Computed properties of Y3Mg4Al2 (C2/m)

Y3Mg4Al2 was modelled from Y3Zn4Al2 (C2/m) by replacing Zn by In, then replacing In by Mg.

How was it computed?
Structure relaxed by r2SCAN in our DFT code. Relaxed separately: the hybrid HSE06 (our DFT code), PBEsol (GPAW) and the machine-learned potential PET-OMat-S.

Computing times, on virtual CPUs of a shared AMD EPYC server
Method | k-points | One run
r2SCAN (our DFT code) | 7×7×4 | 63 s on 1 CPU
r2SCAN (VASP) | 7×7×4 | not given
PBEsol (GPAW) | 7×7×4 | not given
r2SCAN+SOC (our DFT code) | 7×7×4 | 63 s on 2 CPUs
HSE06 (our DFT code) | 7×7×4 | 46 s on 6 CPUs
PET-OMat-S | n/a | under 1 s on 1 CPU
One run is the wall time to compute the 9-atom cell from scratch, at fixed geometry with those k-points, plus any analysis of its bands, orbitals and charges, which differs between methods.

HSE06 tends to make a metal's bands too wide and its moments too large, so a GGA is often nearer to measurement. The density of states is a broadened average over interpolated bands, and can be 20% or more from the value at the Fermi level itself.

Where are the atoms?
Monoclinic, C2/m (No. 12), with a = 11.017 Å, b = 4.929 Å, c = 9.269 Å, β = 119.4°
Al 4i (0.6088, 0, 0.275)
Mg 4i (0.0720, 0, 0.399), 4i (0.7054, 0, 0.044)
Y 2a (0, 0, 0), 4i (0.3347, 0, 0.333)

What does the calculation predict?
Property | r2SCAN | HSE06 | PBEsol | PET-OMat-S
Formation energy (eV/atom) | −0.241 | −0.259 | −0.214 | −0.211
Volume per atom (Å³) | 24.37 | 24.43 | 23.64 | 24.37
Bulk modulus (GPa) | n/a | n/a | n/a | 48
Density of states at E_F (states/eV per atom) | 0.60 | 0.48 | 0.64 | n/a
Highest phonon at Γ (cm⁻¹) | n/a | 297 | n/a | 288

It has no band gap in r2SCAN, and the states at the Fermi level are mainly Y d. It has none in HSE06 either.

What is known of its stability?
At 0 K, LDA in our DFT code finds no imaginary vibration at the zone centre.